Relaxed structures: Al2NP

In Al2NP, every Al atom was replaced by B, Ga or In. Each began in the structure of Al2NP, and the atoms and the lattice relaxed within its symmetry.

Ga2NP (R-3m), unstable to distortion according to a learned potential, relaxed in PBEsol (Quantum ESPRESSO):
{"group": "R-3m", "cell": {"a": 3.219, "c": 17.156}, "sites": [["Ga", "6c", 0, 0, 0.2363], ["N", "3b", 0, 0, 0.5], ["P", "3a", 0, 0, 0]]}

In2NP (R-3m), unstable to distortion according to a learned potential, relaxed in PBEsol (Quantum ESPRESSO):
{"group": "R-3m", "cell": {"a": 3.521, "c": 18.217}, "sites": [["In", "6c", 0, 0, 0.2379], ["N", "3b", 0, 0, 0.5], ["P", "3a", 0, 0, 0]]}

Ga2NP (R-3m), held on the lattice of Al2NP, relaxed in PBEsol (Quantum ESPRESSO):
{"group": "R-3m", "cell": {"a": 3.142, "c": 16.591}, "sites": [["Ga", "6c", 0, 0, 0.2367], ["N", "3b", 0, 0, 0.5], ["P", "3a", 0, 0, 0]]}
